Relaxed structures: TaCr3VN5

A uniaxial stress strained TaCr3VN5 along [010]. Positive strain is tensile. Indices refer to the conventional cell of the ordered crystal (Cm). The atoms and the rest of the lattice relaxed, so that the only stress is the imposed one.

TaCr3VN5 (Cm), relaxed in PBEsol (VASP):
{"group": "Cm", "cell": {"a": 11.572, "b": 2.744, "c": 5.424, "beta": 95.1}, "sites": [["Cr", "2a", 0.1368, 0.5, 0.0323], ["Cr", "2a", 0.2317, 0, 0.4382], ["Cr", "2a", 0.3295, 0.5, 0.8261], ["N", "2a", 0.0737, 0, 0.268], ["N", "2a", 0.1665, 0.5, 0.6693], ["N", "2a", 0.2636, 0, 0.0589], ["N", "2a", 0.362, 0.5, 0.4766], ["N", "2a", 0.4676, 0, 0.8592], ["Ta", "2a", 0.4324, 0, 0.2289], ["V", "2a", 0.0363, 0, 0.6426]]}

TaCr3VN5 (Cm), relaxed in SCAN (VASP):
{"group": "Cm", "cell": {"a": 11.613, "b": 2.759, "c": 5.447, "beta": 94.98}, "sites": [["Cr", "2a", 0.1368, 0.5, 0.0322], ["Cr", "2a", 0.2318, 0, 0.4383], ["Cr", "2a", 0.3295, 0.5, 0.8264], ["N", "2a", 0.0728, 0, 0.268], ["N", "2a", 0.166, 0.5, 0.6693], ["N", "2a", 0.2643, 0, 0.0599], ["N", "2a", 0.3626, 0.5, 0.4753], ["N", "2a", 0.4678, 0, 0.8598], ["Ta", "2a", 0.4323, 0, 0.2281], ["V", "2a", 0.0362, 0, 0.6427]]}

TaCr3VN5 (Cm), +1.2% uniaxial strain along [010], relaxed in PBEsol (VASP):
{"group": "Cm", "cell": {"a": 11.55, "b": 2.777, "c": 5.409, "beta": 95.15}, "sites": [["Cr", "2a", 0.1368, 0.5, 0.0321], ["Cr", "2a", 0.2316, 0, 0.4379], ["Cr", "2a", 0.3295, 0.5, 0.8262], ["N", "2a", 0.0732, 0, 0.2682], ["N", "2a", 0.1665, 0.5, 0.6692], ["N", "2a", 0.2634, 0, 0.059], ["N", "2a", 0.3622, 0.5, 0.476], ["N", "2a", 0.468, 0, 0.8591], ["Ta", "2a", 0.4324, 0, 0.2294], ["V", "2a", 0.0365, 0, 0.643]]}

TaCr3VN5 (Cm), +1.2% uniaxial strain along [010], relaxed in SCAN (VASP):
{"group": "Cm", "cell": {"a": 11.59, "b": 2.792, "c": 5.433, "beta": 95.01}, "sites": [["Cr", "2a", 0.1368, 0.5, 0.0321], ["Cr", "2a", 0.2317, 0, 0.438], ["Cr", "2a", 0.3295, 0.5, 0.8265], ["N", "2a", 0.0723, 0, 0.2682], ["N", "2a", 0.166, 0.5, 0.669], ["N", "2a", 0.2641, 0, 0.06], ["N", "2a", 0.3627, 0.5, 0.4748], ["N", "2a", 0.4682, 0, 0.8598], ["Ta", "2a", 0.4323, 0, 0.2286], ["V", "2a", 0.0364, 0, 0.6431]]}

TaCr3VN5 (Cm), +2.4% uniaxial strain along [010], relaxed in PBEsol (VASP):
{"group": "Cm", "cell": {"a": 11.529, "b": 2.81, "c": 5.394, "beta": 95.2}, "sites": [["Cr", "2a", 0.1368, 0.5, 0.032], ["Cr", "2a", 0.2315, 0, 0.4375], ["Cr", "2a", 0.3294, 0.5, 0.8262], ["N", "2a", 0.0727, 0, 0.2684], ["N", "2a", 0.1665, 0.5, 0.6689], ["N", "2a", 0.2631, 0, 0.0591], ["N", "2a", 0.3624, 0.5, 0.4755], ["N", "2a", 0.4684, 0, 0.859], ["Ta", "2a", 0.4325, 0, 0.2299], ["V", "2a", 0.0366, 0, 0.6434]]}

TaCr3VN5 (Cm), +2.4% uniaxial strain along [010], relaxed in SCAN (VASP):
{"group": "Cm", "cell": {"a": 11.567, "b": 2.825, "c": 5.418, "beta": 95.05}, "sites": [["Cr", "2a", 0.1368, 0.5, 0.0319], ["Cr", "2a", 0.2316, 0, 0.4377], ["Cr", "2a", 0.3294, 0.5, 0.8266], ["N", "2a", 0.0718, 0, 0.2683], ["N", "2a", 0.1661, 0.5, 0.6687], ["N", "2a", 0.2639, 0, 0.0601], ["N", "2a", 0.3629, 0.5, 0.4743], ["N", "2a", 0.4685, 0, 0.8598], ["Ta", "2a", 0.4324, 0, 0.2292], ["V", "2a", 0.0366, 0, 0.6435]]}

TaCr3VN5 (Cm), +3.6% uniaxial strain along [010], relaxed in PBEsol (VASP):
{"group": "Cm", "cell": {"a": 11.509, "b": 2.843, "c": 5.38, "beta": 95.26}, "sites": [["Cr", "2a", 0.1369, 0.5, 0.0319], ["Cr", "2a", 0.2313, 0, 0.4372], ["Cr", "2a", 0.3294, 0.5, 0.8262], ["N", "2a", 0.0723, 0, 0.2686], ["N", "2a", 0.1665, 0.5, 0.6687], ["N", "2a", 0.2629, 0, 0.0592], ["N", "2a", 0.3626, 0.5, 0.4749], ["N", "2a", 0.4687, 0, 0.859], ["Ta", "2a", 0.4326, 0, 0.2304], ["V", "2a", 0.0367, 0, 0.6437]]}

TaCr3VN5 (Cm), +3.6% uniaxial strain along [010], relaxed in SCAN (VASP):
{"group": "Cm", "cell": {"a": 11.544, "b": 2.858, "c": 5.403, "beta": 95.09}, "sites": [["Cr", "2a", 0.137, 0.5, 0.0319], ["Cr", "2a", 0.2315, 0, 0.4375], ["Cr", "2a", 0.3294, 0.5, 0.8267], ["N", "2a", 0.0714, 0, 0.2683], ["N", "2a", 0.1661, 0.5, 0.6684], ["N", "2a", 0.2638, 0, 0.0603], ["N", "2a", 0.363, 0.5, 0.4738], ["N", "2a", 0.4688, 0, 0.8598], ["Ta", "2a", 0.4325, 0, 0.2297], ["V", "2a", 0.0367, 0, 0.6437]]}

TaCr3VN5 (Cm), +3.6% uniaxial strain along [010], other dimensions held, relaxed in PBEsol (VASP):
{"group": "Cm", "cell": {"a": 11.572, "b": 2.843, "c": 5.424, "beta": 95.1}, "sites": [["Cr", "2a", 0.137, 0.5, 0.0318], ["Cr", "2a", 0.2313, 0, 0.4373], ["Cr", "2a", 0.3293, 0.5, 0.8258], ["N", "2a", 0.0723, 0, 0.2687], ["N", "2a", 0.1665, 0.5, 0.6692], ["N", "2a", 0.2632, 0, 0.0593], ["N", "2a", 0.3626, 0.5, 0.4749], ["N", "2a", 0.4688, 0, 0.8595], ["Ta", "2a", 0.4325, 0, 0.2298], ["V", "2a", 0.0366, 0, 0.6435]]}

TaCr3VN5 (Cm), +3.6% uniaxial strain along [010], other dimensions held, relaxed in SCAN (VASP):
{"group": "Cm", "cell": {"a": 11.613, "b": 2.858, "c": 5.447, "beta": 94.98}, "sites": [["Cr", "2a", 0.137, 0.5, 0.0317], ["Cr", "2a", 0.2314, 0, 0.4378], ["Cr", "2a", 0.3293, 0.5, 0.8264], ["N", "2a", 0.0714, 0, 0.2685], ["N", "2a", 0.1661, 0.5, 0.669], ["N", "2a", 0.264, 0, 0.0604], ["N", "2a", 0.363, 0.5, 0.4739], ["N", "2a", 0.4689, 0, 0.8602], ["Ta", "2a", 0.4324, 0, 0.229], ["V", "2a", 0.0365, 0, 0.6431]]}
